Relaxed structures: NaMnO2

In NaMnO2, every Mn atom was replaced by Fe or Co. Each began in the structure of NaMnO2, and the atoms and the lattice relaxed within its symmetry.

NaFeO2 (C2/m), spin-polarized, relaxed in PBEsol (VASP):
{"group": "C2/m", "cell": {"a": 5.329, "b": 2.951, "c": 5.587, "beta": 108.9}, "sites": [["Fe", "2a", 0, 0, 0], ["Na", "2d", 0, 0.5, 0.5], ["O", "4i", 0.2275, 0.5, 0.1988]]}
